Relaxed structures: Ba2IrPtO6

In Ba2IrPtO6, every O atom was replaced by S or Se. Each began in the structure of Ba2IrPtO6, and the atoms and the lattice relaxed within its symmetry.

Ba2IrPtO6 (Fm-3m), unstable to distortion according to a learned potential, relaxed in r2SCAN (VASP):
{"group": "Fm-3m", "cell": {"a": 8.139}, "sites": [["Ba", "8c", 0.25, 0.25, 0.25], ["Ir", "4b", 0, 0, 0.5], ["O", "24e", 0, 0, 0.2521], ["Pt", "4a", 0, 0, 0]]}

Ba2IrPtO6 (Fm-3m), unstable to distortion according to a learned potential, relaxed in MS0 (VASP):
{"group": "Fm-3m", "cell": {"a": 8.133}, "sites": [["Ba", "8c", 0.25, 0.25, 0.25], ["Ir", "4b", 0, 0, 0.5], ["O", "24e", 0, 0, 0.2521], ["Pt", "4a", 0, 0, 0]]}

Ba2IrPtO6 (Fm-3m), unstable to distortion according to a learned potential, relaxed in LAK (VASP):
{"group": "Fm-3m", "cell": {"a": 8.231}, "sites": [["Ba", "8c", 0.25, 0.25, 0.25], ["Ir", "4b", 0, 0, 0.5], ["O", "24e", 0, 0, 0.2525], ["Pt", "4a", 0, 0, 0]]}

Ba2IrPtO6 (Fm-3m), unstable to distortion according to a learned potential, relaxed in BLYP (SIESTA):
{"group": "Fm-3m", "cell": {"a": 8.376}, "sites": [["Ba", "8c", 0.25, 0.25, 0.25], ["Ir", "4b", 0, 0, 0.5], ["O", "24e", 0, 0, 0.2563], ["Pt", "4a", 0, 0, 0]]}

Ba2IrPtS6 (Fm-3m), unstable to distortion according to a learned potential, relaxed in PBEsol (Quantum ESPRESSO):
{"group": "Fm-3m", "cell": {"a": 9.513}, "sites": [["Ba", "8c", 0.25, 0.25, 0.25], ["Ir", "4b", 0, 0, 0.5], ["Pt", "4a", 0, 0, 0], ["S", "24e", 0, 0, 0.2512]]}

Ba2IrPtS6 (Fm-3m), unstable to distortion according to a learned potential, relaxed in MS0 (VASP):
{"group": "Fm-3m", "cell": {"a": 9.605}, "sites": [["Ba", "8c", 0.25, 0.25, 0.25], ["Ir", "4b", 0, 0, 0.5], ["Pt", "4a", 0, 0, 0], ["S", "24e", 0, 0, 0.2512]]}

Ba2IrPtS6 (Fm-3m), unstable to distortion according to a learned potential, relaxed in LAK (VASP):
{"group": "Fm-3m", "cell": {"a": 9.738}, "sites": [["Ba", "8c", 0.25, 0.25, 0.25], ["Ir", "4b", 0, 0, 0.5], ["Pt", "4a", 0, 0, 0], ["S", "24e", 0, 0, 0.2517]]}

Ba2IrPtS6 (Fm-3m), unstable to distortion according to a learned potential, relaxed in BLYP (SIESTA):
{"group": "Fm-3m", "cell": {"a": 9.921}, "sites": [["Ba", "8c", 0.25, 0.25, 0.25], ["Ir", "4b", 0, 0, 0.5], ["Pt", "4a", 0, 0, 0], ["S", "24e", 0, 0, 0.2521]]}

Ba2IrPtSe6 (Fm-3m), unstable to distortion according to a learned potential, relaxed in PBEsol (Quantum ESPRESSO):
{"group": "Fm-3m", "cell": {"a": 9.987}, "sites": [["Ba", "8c", 0.25, 0.25, 0.25], ["Ir", "4b", 0, 0, 0.5], ["Pt", "4a", 0, 0, 0], ["Se", "24e", 0, 0, 0.2509]]}

Ba2IrPtSe6 (Fm-3m), unstable to distortion according to a learned potential, relaxed in MS0 (VASP):
{"group": "Fm-3m", "cell": {"a": 10.056}, "sites": [["Ba", "8c", 0.25, 0.25, 0.25], ["Ir", "4b", 0, 0, 0.5], ["Pt", "4a", 0, 0, 0], ["Se", "24e", 0, 0, 0.2507]]}

Ba2IrPtSe6 (Fm-3m), unstable to distortion according to a learned potential, relaxed in LAK (VASP):
{"group": "Fm-3m", "cell": {"a": 10.244}, "sites": [["Ba", "8c", 0.25, 0.25, 0.25], ["Ir", "4b", 0, 0, 0.5], ["Pt", "4a", 0, 0, 0], ["Se", "24e", 0, 0, 0.2513]]}

Ba2IrPtSe6 (Fm-3m), unstable to distortion according to a learned potential, relaxed in BLYP (SIESTA):
{"group": "Fm-3m", "cell": {"a": 10.447}, "sites": [["Ba", "8c", 0.25, 0.25, 0.25], ["Ir", "4b", 0, 0, 0.5], ["Pt", "4a", 0, 0, 0], ["Se", "24e", 0, 0, 0.2513]]}
